Crystal record: Ru4CSi3 (R3)

Ru4CSi3 was derived from Ru4GeSi3 (R3; itself made from RuSi by substitution) by replacing Ge by C.

We optimised the atoms and lattice with plane-wave PBEsol in our DFT code, keeping the symmetry. We then ran LAK (VASP) on the result. For comparison we relaxed it with the machine-learned potential MACE-MPA-0.

Computing times, on virtual CPUs of a shared Intel Xeon (Granite Rapids) server
Method | k-points | One run
PBEsol (our DFT code) | 5×5×5 | 30 s on 1 CPU
LAK (VASP) | 5×5×5 | not given
MACE-MPA-0 | n/a | under 1 s on 1 CPU
One run is the wall time to compute the 8-atom cell from scratch, at fixed geometry with those k-points, plus any analysis of its bands, orbitals and charges, which differs between methods.

The formation energy's elemental references include diamond-cubic C.

The crystal is trigonal (R3). Its primitive cell in POSCAR format:
Ru4CSi3
1.0
3.1838 0.1403 3.357
-0.1457 -4.6265 0
3.1838 0.1403 -3.357
Si C Ru
3 1 4
Direct
0.8421 0.1752 0.3359
0.1752 0.3359 0.8421
0.3359 0.8421 0.1752
0.6818 0.6818 0.6818
0.0925 0.8624 0.6243
0.8624 0.6243 0.0925
0.3858 0.3858 0.3858
0.6243 0.0925 0.8624

At 0 K, PBEsol finds no imaginary vibration at the zone centre.

Property | PBEsol | MACE-MPA-0 | LAK
Band gap (eV) | 0.04 | n/a | 0.14
Formation energy (eV/atom) | −0.266 | −0.229 | n/a
Volume per atom (Å³) | 12.35 | 12.70 | n/a
Bulk modulus (GPa) | 228 | 158 | n/a
Shear modulus (GPa) | 105 | 74 | n/a
Debye temperature from elasticity (K) | 508 | 429 | n/a
Highest TO phonon at Γ (cm⁻¹) | 562 | 523 | n/a